Relaxed structures: TaSn2Se6

In TaSn2Se6, every Se atom was replaced by S or Te. Each began in the structure of TaSn2Se6, and the atoms and the lattice relaxed within its symmetry.

TaSn2S6 (P-3m1), held on the lattice of TaSn2Se6, relaxed in PBE+D3(BJ) (VASP):
{"group": "P-3m1", "cell": {"a": 3.709, "c": 18.205}, "sites": [["S", "2d", "1/3", "2/3", 0.2435], ["S", "2d", "1/3", "2/3", 0.5947], ["S", "2d", "1/3", "2/3", 0.9242], ["Sn", "2c", 0, 0, 0.3244], ["Ta", "1a", 0, 0, 0]]}
